Relaxed structures: SiO2

A uniaxial stress strained SiO2 along [001]. Positive strain is tensile. The atoms and the rest of the lattice relaxed, so that the only stress is the imposed one.

SiO2 (C2221), relaxed in WC (ABINIT):
{"group": "C222_1", "cell": {"a": 5.047, "b": 8.876, "c": 8.372}, "sites": [["O", "4a", 0.15, 0.5, 0.5], ["O", "4b", 0, 0.3413, 0.25], ["O", "8c", 0.1901, 0.2792, 0.9638], ["Si", "8c", 0.0657, 0.3351, 0.4373]]}

SiO2 (C2221), relaxed in LAK (VASP):
{"group": "C222_1", "cell": {"a": 4.89, "b": 8.833, "c": 8.107}, "sites": [["O", "4a", 0.2045, 0.5, 0.5], ["O", "4b", 0, 0.3465, 0.25], ["O", "8c", 0.1437, 0.2798, 0.946], ["Si", "8c", 0.103, 0.3364, 0.437]]}

SiO2 (C2221), +1% uniaxial strain along [001], relaxed in r2SCAN (VASP):
{"group": "C222_1", "cell": {"a": 4.961, "b": 8.817, "c": 8.288}, "sites": [["O", "4a", 0.1798, 0.5, 0.5], ["O", "4b", 0, 0.3447, 0.25], ["O", "8c", 0.1725, 0.2825, 0.956], ["Si", "8c", 0.0821, 0.3359, 0.4369]]}

SiO2 (C2221), +1% uniaxial strain along [001], relaxed in PBEsol (GPAW):
{"group": "C222_1", "cell": {"a": 4.988, "b": 8.815, "c": 8.404}, "sites": [["O", "4a", 0.1851, 0.5, 0.5], ["O", "4b", 0, 0.346, 0.25], ["O", "8c", 0.184, 0.2885, 0.9573], ["Si", "8c", 0.0769, 0.336, 0.437]]}

SiO2 (C2221), +1% uniaxial strain along [001], relaxed in WC (ABINIT):
{"group": "C222_1", "cell": {"a": 5.07, "b": 8.843, "c": 8.478}, "sites": [["O", "4a", 0.1329, 0.5, 0.5], ["O", "4b", 0, 0.3401, 0.25], ["O", "8c", 0.2157, 0.2827, 0.9728], ["Si", "8c", 0.0489, 0.3348, 0.437]]}

SiO2 (C2221), +1% uniaxial strain along [001], relaxed in LAK (VASP):
{"group": "C222_1", "cell": {"a": 4.911, "b": 8.808, "c": 8.187}, "sites": [["O", "4a", 0.1962, 0.5, 0.5], ["O", "4b", 0, 0.3459, 0.25], ["O", "8c", 0.1552, 0.2815, 0.9498], ["Si", "8c", 0.0948, 0.3362, 0.4368]]}

SiO2 (C2221), +2% uniaxial strain along [001], relaxed in r2SCAN (VASP):
{"group": "C222_1", "cell": {"a": 4.981, "b": 8.786, "c": 8.37}, "sites": [["O", "4a", 0.1696, 0.5, 0.5], ["O", "4b", 0, 0.3439, 0.25], ["O", "8c", 0.1882, 0.285, 0.9613], ["Si", "8c", 0.0717, 0.3357, 0.4367]]}

SiO2 (C2221), +2% uniaxial strain along [001], relaxed in PBEsol (GPAW):
{"group": "C222_1", "cell": {"a": 5.006, "b": 8.784, "c": 8.488}, "sites": [["O", "4a", 0.1737, 0.5, 0.5], ["O", "4b", 0, 0.3448, 0.25], ["O", "8c", 0.2012, 0.2911, 0.9633], ["Si", "8c", 0.0657, 0.3357, 0.4368]]}

SiO2 (C2221), +2% uniaxial strain along [001], relaxed in WC (ABINIT):
{"group": "C222_1", "cell": {"a": 5.092, "b": 8.823, "c": 8.562}, "sites": [["O", "4a", 0.1086, 0.5, 0.5], ["O", "4b", 0, 0.3376, 0.25], ["O", "8c", 0.2457, 0.285, 0.9841], ["Si", "8c", 0.0284, 0.3342, 0.4368]]}

SiO2 (C2221), +2% uniaxial strain along [001], relaxed in LAK (VASP):
{"group": "C222_1", "cell": {"a": 4.925, "b": 8.776, "c": 8.268}, "sites": [["O", "4a", 0.189, 0.5, 0.5], ["O", "4b", 0, 0.3455, 0.25], ["O", "8c", 0.1675, 0.2839, 0.9539], ["Si", "8c", 0.0869, 0.3361, 0.4365]]}

SiO2 (C2221), +3% uniaxial strain along [001], relaxed in r2SCAN (VASP):
{"group": "C222_1", "cell": {"a": 5.001, "b": 8.759, "c": 8.453}, "sites": [["O", "4a", 0.1571, 0.5, 0.5], ["O", "4b", 0, 0.3427, 0.25], ["O", "8c", 0.206, 0.2873, 0.9675], ["Si", "8c", 0.0598, 0.3354, 0.4365]]}

SiO2 (C2221), +3% uniaxial strain along [001], relaxed in PBEsol (GPAW):
{"group": "C222_1", "cell": {"a": 5.023, "b": 8.752, "c": 8.571}, "sites": [["O", "4a", 0.1596, 0.5, 0.5], ["O", "4b", 0, 0.3431, 0.25], ["O", "8c", 0.2214, 0.2938, 0.9705], ["Si", "8c", 0.0524, 0.3354, 0.4366]]}

SiO2 (C2221), +3% uniaxial strain along [001], relaxed in LAK (VASP):
{"group": "C222_1", "cell": {"a": 4.947, "b": 8.75, "c": 8.349}, "sites": [["O", "4a", 0.1786, 0.5, 0.5], ["O", "4b", 0, 0.3447, 0.25], ["O", "8c", 0.1823, 0.2859, 0.9589], ["Si", "8c", 0.0768, 0.3359, 0.4363]]}

SiO2 (C2221), +3% uniaxial strain along [001], other dimensions held, relaxed in r2SCAN (VASP):
{"group": "C222_1", "cell": {"a": 4.941, "b": 8.843, "c": 8.453}, "sites": [["O", "4a", 0.1615, 0.5, 0.5], ["O", "4b", 0, 0.345, 0.25], ["O", "8c", 0.1994, 0.286, 0.9647], ["Si", "8c", 0.0644, 0.3366, 0.4362]]}

SiO2 (C2221), +3% uniaxial strain along [001], other dimensions held, relaxed in PBEsol (GPAW):
{"group": "C222_1", "cell": {"a": 4.97, "b": 8.844, "c": 8.571}, "sites": [["O", "4a", 0.1628, 0.5, 0.5], ["O", "4b", 0, 0.3455, 0.25], ["O", "8c", 0.2156, 0.2922, 0.9679], ["Si", "8c", 0.0564, 0.3365, 0.4363]]}

SiO2 (C2221), +3% uniaxial strain along [001], other dimensions held, relaxed in LAK (VASP):
{"group": "C222_1", "cell": {"a": 4.889, "b": 8.834, "c": 8.349}, "sites": [["O", "4a", 0.1819, 0.5, 0.5], ["O", "4b", 0, 0.3467, 0.25], ["O", "8c", 0.1768, 0.2846, 0.9567], ["Si", "8c", 0.0806, 0.337, 0.4361]]}
